Crystal record: Fe5Ni (C2/m)

The starting structure is that of Fe (Im-3m), with 1/6 of the Fe replaced by Ni in one ordered arrangement.

Method
VASP relaxed the cell in PBEsol, with PBE PAW potentials (Fe, Ni), a 450 eV cutoff, Gaussian smearing of 0.1 eV. A copy was also relaxed with the machine-learned potential PET-OMat-S.

Computing times, on virtual CPUs of a shared server
Method | k-points | One run
PBEsol (VASP) | 14×14×7 | 4 min on 8 CPUs
PET-OMat-S | n/a | under 1 s on 1 CPU
One run is the wall time to compute the 6-atom cell from scratch, at fixed geometry with those k-points, plus any analysis of its bands, orbitals and charges, which differs between methods.

The density of states is a broadened average over interpolated bands, and can be 20% or more from the value at the Fermi level itself. Bulk Fe5Ni was computed with parallel spins. At its relaxed geometry under PBEsol, one antiparallel start ends about 310 meV per magnetic atom higher, and no other order was tried.

Structure
The crystal is monoclinic (C2/m). Its primitive cell in extended XYZ format, in Å:
6
Lattice="-1.4197 -1.3994 4.199 1.4197 -1.3994 4.199 0 5.5747 0" pbc="T T T"
Fe 0 0 5.594
Fe 0 0.006 2.787
Fe 0 2.776 2.804
Fe 0 2.787 0
Fe 0 2.77 5.611
Ni 0 0 0

Properties
Property | Method and value
Formation energy (eV/atom) | PBEsol gives 0.039, PET-OMat-S gives 0.017
Spin moment per atom (μB) | PBEsol gives 2.18
Volume per atom (Å³) | PBEsol gives 11.08, PET-OMat-S gives 11.57
Bulk modulus (GPa) | PET-OMat-S gives 152
Density of states at E_F (states/eV per atom) | PBEsol gives 1.07

It has no band gap in PBEsol, and the states at the Fermi level are mainly Fe d.

Stability
At 0 K, PET-OMat-S finds no imaginary vibration in a supercell of 48 atoms. In PBEsol it is unstable against its elements.